Relaxed structures: NbPd5Zn

One point defect at a time was put into NbPd5Zn: Zn vacancy; Pd-on-Zn antisite; Pd vacancy (11-fold site). The perfect cell has 28 atoms. Its lattice was held, and the atoms relaxed.

NbPd5Zn (P4/mmm), relaxed in r2SCAN+rVV10:
{"group": "P4/mmm", "cell": {"a": 3.966, "c": 6.877}, "sites": [["Nb", "1a", 0, 0, 0], ["Pd", "1c", 0.5, 0.5, 0], ["Pd", "4i", 0, 0.5, 0.274], ["Zn", "1d", 0.5, 0.5, 0.5]]}

A neutral Zn vacancy in NbPd5Zn (P4/mmm), 28-atom cell, relaxed in r2SCAN:
{"group": "I4/mmm", "cell": {"a": 7.961, "c": 13.823}, "sites": [["Nb", "8f", 0.25, 0.25, 0.25], ["Pd", "4d", 0, 0.5, 0.25], ["Pd", "4e", 0, 0, 0.2502], ["Pd", "16n", 0, 0.2449, 0.389], ["Pd", "16n", 0, 0.2506, 0.1134], ["Zn", "2a", 0, 0, 0], ["Zn", "4c", 0, 0.5, 0]]}

A neutral Zn vacancy in NbPd5Zn (P4/mmm), 28-atom cell, relaxed in PBEsol:
{"group": "I4/mmm", "cell": {"a": 7.905, "c": 13.753}, "sites": [["Nb", "8f", 0.25, 0.25, 0.25], ["Pd", "4d", 0, 0.5, 0.25], ["Pd", "4e", 0, 0, 0.2503], ["Pd", "16n", 0, 0.2446, 0.3894], ["Pd", "16n", 0, 0.2506, 0.1134], ["Zn", "2a", 0, 0, 0], ["Zn", "4c", 0, 0.5, 0]]}

A neutral Zn vacancy in NbPd5Zn (P4/mmm), 28-atom cell, relaxed in r2SCAN+rVV10:
{"group": "I4/mmm", "cell": {"a": 7.932, "c": 13.753}, "sites": [["Nb", "8f", 0.25, 0.25, 0.25], ["Pd", "4d", 0, 0.5, 0.25], ["Pd", "4e", 0, 0, 0.2502], ["Pd", "16n", 0, 0.2444, 0.3899], ["Pd", "16n", 0, 0.2506, 0.1129], ["Zn", "2a", 0, 0, 0], ["Zn", "4c", 0, 0.5, 0]]}

A neutral Pd-on-Zn antisite in NbPd5Zn (P4/mmm), 28-atom cell, relaxed in r2SCAN:
{"group": "I4/mmm", "cell": {"a": 7.961, "c": 13.823}, "sites": [["Nb", "8f", 0.25, 0.25, 0.25], ["Pd", "2b", 0, 0, 0.5], ["Pd", "4d", 0, 0.5, 0.25], ["Pd", "4e", 0, 0, 0.2504], ["Pd", "16n", 0, 0.2498, 0.1133], ["Pd", "16n", 0, 0.2538, 0.3836], ["Zn", "2a", 0, 0, 0], ["Zn", "4c", 0, 0.5, 0]]}

A neutral Pd-on-Zn antisite in NbPd5Zn (P4/mmm), 28-atom cell, relaxed in PBEsol:
{"group": "I4/mmm", "cell": {"a": 7.905, "c": 13.753}, "sites": [["Nb", "8f", 0.25, 0.25, 0.25], ["Pd", "2b", 0, 0, 0.5], ["Pd", "4d", 0, 0.5, 0.25], ["Pd", "4e", 0, 0, 0.2503], ["Pd", "16n", 0, 0.2498, 0.1134], ["Pd", "16n", 0, 0.2535, 0.3839], ["Zn", "2a", 0, 0, 0], ["Zn", "4c", 0, 0.5, 0]]}

A neutral Pd-on-Zn antisite in NbPd5Zn (P4/mmm), 28-atom cell, relaxed in r2SCAN+rVV10:
{"group": "I4/mmm", "cell": {"a": 7.932, "c": 13.753}, "sites": [["Nb", "8f", 0.25, 0.25, 0.25], ["Pd", "2b", 0, 0, 0.5], ["Pd", "4d", 0, 0.5, 0.25], ["Pd", "4e", 0, 0, 0.2505], ["Pd", "16n", 0, 0.2497, 0.1129], ["Pd", "16n", 0, 0.2539, 0.3841], ["Zn", "2a", 0, 0, 0], ["Zn", "4c", 0, 0.5, 0]]}

A neutral Pd vacancy (11-fold site) in NbPd5Zn (P4/mmm), 28-atom cell, relaxed in r2SCAN:
27
Lattice="0 7.9608 0 -7.9608 0 0 3.9804 3.9804 6.9117" pbc="T T T"
Nb -3.98 3.968 0.029
Nb -3.98 7.973 0.029
Pd -6.078 1.99 0.051
Pd -1.883 1.99 0.051
Pd -3.98 1.99 1.89
Pd -6.007 3.977 1.884
Pd -1.954 3.977 1.884
Pd -3.98 5.971 1.9
Pd 0 5.971 1.887
Pd -6.007 7.964 1.884
Pd -1.954 7.964 1.884
Zn -1.871 1.99 3.384
Zn 1.871 1.99 3.384
Zn -1.966 5.971 3.464
Zn 1.966 5.971 3.464
Pd -1.973 3.977 5.021
Pd 1.973 3.977 5.021
Pd -3.98 5.971 5.004
Pd -1.973 7.964 5.021
Pd 1.973 7.964 5.021
Pd -3.98 9.951 4.993
Pd 0 5.971 5.084
Pd 0 9.951 5.073
Nb -3.98 3.958 6.875
Nb -3.98 7.983 6.875
Pd -2 9.951 6.911
Pd 2 9.951 6.911

A neutral Pd vacancy (11-fold site) in NbPd5Zn (P4/mmm), 28-atom cell, relaxed in PBEsol:
27
Lattice="0 7.9048 0 -7.9048 0 0 3.9524 3.9524 6.8766" pbc="T T T"
Nb -3.952 0.016 0.029
Pd -6.017 1.976 0.046
Pd -1.888 1.976 0.046
Nb -3.952 3.936 0.029
Pd -3.952 1.976 1.894
Pd -5.961 3.952 1.873
Pd -1.944 3.952 1.873
Pd -3.952 5.929 1.884
Pd 0 5.929 1.879
Pd -5.961 7.905 1.873
Pd -1.944 7.905 1.873
Zn -1.837 1.976 3.361
Zn 1.837 1.976 3.361
Zn -1.958 5.929 3.447
Zn 1.958 5.929 3.447
Pd -1.961 3.948 4.996
Pd 1.961 3.948 4.996
Pd -3.952 5.929 4.989
Pd 0 5.929 5.049
Pd -1.961 7.91 4.996
Pd 1.961 7.91 4.996
Pd -3.952 9.881 4.961
Pd 0 9.881 5.064
Nb -3.952 7.927 6.842
Nb -3.952 11.835 6.842
Pd -1.992 9.881 6.875
Pd 1.992 9.881 6.875

A neutral Pd vacancy (11-fold site) in NbPd5Zn (P4/mmm), 28-atom cell, relaxed in r2SCAN+rVV10:
27
Lattice="0 7.9317 0 -7.9317 0 0 3.9659 3.9659 6.8766" pbc="T T T"
Nb -3.966 3.952 0.03
Nb -3.966 7.946 0.03
Pd -6.053 1.983 0.051
Pd -1.879 1.983 0.051
Pd -3.966 1.983 1.894
Pd -5.986 3.964 1.881
Pd -1.945 3.964 1.881
Pd -3.966 5.949 1.895
Pd 0 5.949 1.885
Pd -5.986 7.934 1.881
Pd -1.945 7.934 1.881
Zn -1.848 1.983 3.361
Zn 1.848 1.983 3.361
Zn -1.961 5.949 3.448
Zn 1.961 5.949 3.448
Pd -1.966 3.962 4.989
Pd 1.966 3.962 4.989
Pd -3.966 5.949 4.974
Pd -1.966 7.936 4.989
Pd 1.966 7.936 4.989
Pd -3.966 9.915 4.954
Pd 0 9.915 5.049
Pd 0 5.949 5.051
Nb -3.966 3.945 6.841
Nb -3.966 7.953 6.841
Pd -1.995 9.915 6.875
Pd 1.995 9.915 6.875
